Relaxed structures: ScPt2Zn

A uniaxial stress strained ScPt2Zn along [100]. Positive strain is tensile. Indices refer to the conventional cell of the ordered crystal (I4/mmm). On the tetragonal axes of the simpler crystal in which Sc and Zn aren't told apart, [100] is of the type <110>. The atoms and the rest of the lattice relaxed, so that the only stress is the imposed one.

ScPt2Zn (I4/mmm), relaxed in SCAN+rVV10 (VASP):
{"group": "I4/mmm", "cell": {"a": 4.038, "c": 7.427}, "sites": [["Pt", "4d", 0, 0.5, 0.25], ["Sc", "2a", 0, 0, 0], ["Zn", "2b", 0, 0, 0.5]]}

ScPt2Zn (I4/mmm), relaxed in HISS (our DFT code):
{"group": "I4/mmm", "cell": {"a": 4.099, "c": 7.411}, "sites": [["Pt", "4d", 0, 0.5, 0.25], ["Sc", "2a", 0, 0, 0], ["Zn", "2b", 0, 0, 0.5]]}

ScPt2Zn (I4/mmm), relaxed in LDA (SIESTA):
{"group": "I4/mmm", "cell": {"a": 4.033, "c": 7.333}, "sites": [["Pt", "4d", 0, 0.5, 0.25], ["Sc", "2a", 0, 0, 0], ["Zn", "2b", 0, 0, 0.5]]}

ScPt2Zn (I4/mmm), -0.75% uniaxial strain along [100], relaxed in r2SCAN (our DFT code):
{"group": "Immm", "cell": {"a": 4.072, "b": 4.118, "c": 7.442}, "sites": [["Pt", "4j", 0, 0.5, 0.2492], ["Sc", "2a", 0, 0, 0], ["Zn", "2c", 0, 0, 0.5]]}

ScPt2Zn (I4/mmm), -0.75% uniaxial strain along [100], relaxed in PBEsol (our DFT code):
{"group": "Immm", "cell": {"a": 4.037, "b": 4.081, "c": 7.43}, "sites": [["Pt", "4j", 0, 0.5, 0.2493], ["Sc", "2a", 0, 0, 0], ["Zn", "2c", 0, 0, 0.5]]}

ScPt2Zn (I4/mmm), -0.75% uniaxial strain along [100], relaxed in SCAN+rVV10 (VASP):
{"group": "Immm", "cell": {"a": 4.007, "b": 4.052, "c": 7.443}, "sites": [["Pt", "4j", 0, 0.5, 0.2493], ["Sc", "2a", 0, 0, 0], ["Zn", "2c", 0, 0, 0.5]]}

ScPt2Zn (I4/mmm), -0.75% uniaxial strain along [100], relaxed in r2SCAN+SOC (our DFT code):
{"group": "Immm", "cell": {"a": 4.065, "b": 4.11, "c": 7.45}, "sites": [["Pt", "4j", 0, 0.5, 0.2493], ["Sc", "2a", 0, 0, 0], ["Zn", "2c", 0, 0, 0.5]]}

ScPt2Zn (I4/mmm), -0.75% uniaxial strain along [100], relaxed in HISS (our DFT code):
{"group": "Immm", "cell": {"a": 4.068, "b": 4.116, "c": 7.423}, "sites": [["Pt", "4j", 0, 0.5, 0.2493], ["Sc", "2a", 0, 0, 0], ["Zn", "2c", 0, 0, 0.5]]}

ScPt2Zn (I4/mmm), -0.75% uniaxial strain along [100], relaxed in HSE06 (our DFT code):
{"group": "Immm", "cell": {"a": 4.077, "b": 4.121, "c": 7.454}, "sites": [["Pt", "4j", 0, 0.5, 0.2493], ["Sc", "2a", 0, 0, 0], ["Zn", "2c", 0, 0, 0.5]]}

ScPt2Zn (I4/mmm), -0.75% uniaxial strain along [100], relaxed in LDA (SIESTA):
{"group": "Immm", "cell": {"a": 4.003, "b": 4.047, "c": 7.35}, "sites": [["Pt", "4j", 0, 0.5, 0.2494], ["Sc", "2a", 0, 0, 0], ["Zn", "2c", 0, 0, 0.5]]}

ScPt2Zn (I4/mmm), -1.5% uniaxial strain along [100], relaxed in r2SCAN (our DFT code):
{"group": "Immm", "cell": {"a": 4.041, "b": 4.133, "c": 7.459}, "sites": [["Pt", "4j", 0, 0.5, 0.2485], ["Sc", "2a", 0, 0, 0], ["Zn", "2c", 0, 0, 0.5]]}

ScPt2Zn (I4/mmm), -1.5% uniaxial strain along [100], relaxed in PBEsol (our DFT code):
{"group": "Immm", "cell": {"a": 4.006, "b": 4.096, "c": 7.448}, "sites": [["Pt", "4j", 0, 0.5, 0.2486], ["Sc", "2a", 0, 0, 0], ["Zn", "2c", 0, 0, 0.5]]}

ScPt2Zn (I4/mmm), -1.5% uniaxial strain along [100], relaxed in SCAN+rVV10 (VASP):
{"group": "Immm", "cell": {"a": 3.977, "b": 4.066, "c": 7.458}, "sites": [["Pt", "4j", 0, 0.5, 0.2485], ["Sc", "2a", 0, 0, 0], ["Zn", "2c", 0, 0, 0.5]]}

ScPt2Zn (I4/mmm), -1.5% uniaxial strain along [100], relaxed in r2SCAN+SOC (our DFT code):
{"group": "Immm", "cell": {"a": 4.035, "b": 4.124, "c": 7.469}, "sites": [["Pt", "4j", 0, 0.5, 0.2485], ["Sc", "2a", 0, 0, 0], ["Zn", "2c", 0, 0, 0.5]]}

ScPt2Zn (I4/mmm), -1.5% uniaxial strain along [100], relaxed in HISS (our DFT code):
{"group": "Immm", "cell": {"a": 4.037, "b": 4.134, "c": 7.433}, "sites": [["Pt", "4j", 0, 0.5, 0.2485], ["Sc", "2a", 0, 0, 0], ["Zn", "2c", 0, 0, 0.5]]}

ScPt2Zn (I4/mmm), -1.5% uniaxial strain along [100], relaxed in HSE06 (our DFT code):
{"group": "Immm", "cell": {"a": 4.046, "b": 4.137, "c": 7.468}, "sites": [["Pt", "4j", 0, 0.5, 0.2486], ["Sc", "2a", 0, 0, 0], ["Zn", "2c", 0, 0, 0.5]]}

ScPt2Zn (I4/mmm), -1.5% uniaxial strain along [100], relaxed in LDA (SIESTA):
{"group": "Immm", "cell": {"a": 3.973, "b": 4.061, "c": 7.368}, "sites": [["Pt", "4j", 0, 0.5, 0.2488], ["Sc", "2a", 0, 0, 0], ["Zn", "2c", 0, 0, 0.5]]}

ScPt2Zn (I4/mmm), -2.25% uniaxial strain along [100], relaxed in r2SCAN (our DFT code):
{"group": "Immm", "cell": {"a": 4.01, "b": 4.148, "c": 7.479}, "sites": [["Pt", "4j", 0, 0.5, 0.2477], ["Sc", "2a", 0, 0, 0], ["Zn", "2c", 0, 0, 0.5]]}

ScPt2Zn (I4/mmm), -2.25% uniaxial strain along [100], relaxed in PBEsol (our DFT code):
{"group": "Immm", "cell": {"a": 3.976, "b": 4.11, "c": 7.47}, "sites": [["Pt", "4j", 0, 0.5, 0.2479], ["Sc", "2a", 0, 0, 0], ["Zn", "2c", 0, 0, 0.5]]}

ScPt2Zn (I4/mmm), -2.25% uniaxial strain along [100], relaxed in SCAN+rVV10 (VASP):
{"group": "Immm", "cell": {"a": 3.947, "b": 4.08, "c": 7.477}, "sites": [["Pt", "4j", 0, 0.5, 0.2478], ["Sc", "2a", 0, 0, 0], ["Zn", "2c", 0, 0, 0.5]]}

ScPt2Zn (I4/mmm), -2.25% uniaxial strain along [100], relaxed in r2SCAN+SOC (our DFT code):
{"group": "Immm", "cell": {"a": 4.004, "b": 4.138, "c": 7.491}, "sites": [["Pt", "4j", 0, 0.5, 0.2478], ["Sc", "2a", 0, 0, 0], ["Zn", "2c", 0, 0, 0.5]]}

ScPt2Zn (I4/mmm), -2.25% uniaxial strain along [100], relaxed in HISS (our DFT code):
{"group": "Immm", "cell": {"a": 4.006, "b": 4.15, "c": 7.447}, "sites": [["Pt", "4j", 0, 0.5, 0.2478], ["Sc", "2a", 0, 0, 0], ["Zn", "2c", 0, 0, 0.5]]}

ScPt2Zn (I4/mmm), -2.25% uniaxial strain along [100], relaxed in HSE06 (our DFT code):
{"group": "Immm", "cell": {"a": 4.015, "b": 4.153, "c": 7.483}, "sites": [["Pt", "4j", 0, 0.5, 0.2479], ["Sc", "2a", 0, 0, 0], ["Zn", "2c", 0, 0, 0.5]]}

ScPt2Zn (I4/mmm), -2.25% uniaxial strain along [100], relaxed in LDA (SIESTA):
{"group": "Immm", "cell": {"a": 3.943, "b": 4.075, "c": 7.389}, "sites": [["Pt", "4j", 0, 0.5, 0.2482], ["Sc", "2a", 0, 0, 0], ["Zn", "2c", 0, 0, 0.5]]}

ScPt2Zn (I4/mmm), -2.25% uniaxial strain along [100], other dimensions held, relaxed in r2SCAN (our DFT code):
{"group": "Immm", "cell": {"a": 4.01, "b": 4.103, "c": 7.429}, "sites": [["Pt", "4j", 0, 0.5, 0.2485], ["Sc", "2a", 0, 0, 0], ["Zn", "2c", 0, 0, 0.5]]}

ScPt2Zn (I4/mmm), -2.25% uniaxial strain along [100], other dimensions held, relaxed in PBEsol (our DFT code):
{"group": "Immm", "cell": {"a": 3.976, "b": 4.067, "c": 7.413}, "sites": [["Pt", "4j", 0, 0.5, 0.2486], ["Sc", "2a", 0, 0, 0], ["Zn", "2c", 0, 0, 0.5]]}

ScPt2Zn (I4/mmm), -2.25% uniaxial strain along [100], other dimensions held, relaxed in SCAN+rVV10 (VASP):
{"group": "Immm", "cell": {"a": 3.947, "b": 4.038, "c": 7.427}, "sites": [["Pt", "4j", 0, 0.5, 0.2485], ["Sc", "2a", 0, 0, 0], ["Zn", "2c", 0, 0, 0.5]]}

ScPt2Zn (I4/mmm), -2.25% uniaxial strain along [100], other dimensions held, relaxed in r2SCAN+SOC (our DFT code):
{"group": "Immm", "cell": {"a": 4.004, "b": 4.096, "c": 7.433}, "sites": [["Pt", "4j", 0, 0.5, 0.2485], ["Sc", "2a", 0, 0, 0], ["Zn", "2c", 0, 0, 0.5]]}

ScPt2Zn (I4/mmm), -2.25% uniaxial strain along [100], other dimensions held, relaxed in HISS (our DFT code):
{"group": "Immm", "cell": {"a": 4.006, "b": 4.099, "c": 7.412}, "sites": [["Pt", "4j", 0, 0.5, 0.2486], ["Sc", "2a", 0, 0, 0], ["Zn", "2c", 0, 0, 0.5]]}

ScPt2Zn (I4/mmm), -2.25% uniaxial strain along [100], other dimensions held, relaxed in HSE06 (our DFT code):
{"group": "Immm", "cell": {"a": 4.015, "b": 4.107, "c": 7.439}, "sites": [["Pt", "4j", 0, 0.5, 0.2486], ["Sc", "2a", 0, 0, 0], ["Zn", "2c", 0, 0, 0.5]]}

ScPt2Zn (I4/mmm), -2.25% uniaxial strain along [100], other dimensions held, relaxed in LDA (SIESTA):
{"group": "Immm", "cell": {"a": 3.943, "b": 4.033, "c": 7.333}, "sites": [["Pt", "4j", 0, 0.5, 0.2488], ["Sc", "2a", 0, 0, 0], ["Zn", "2c", 0, 0, 0.5]]}
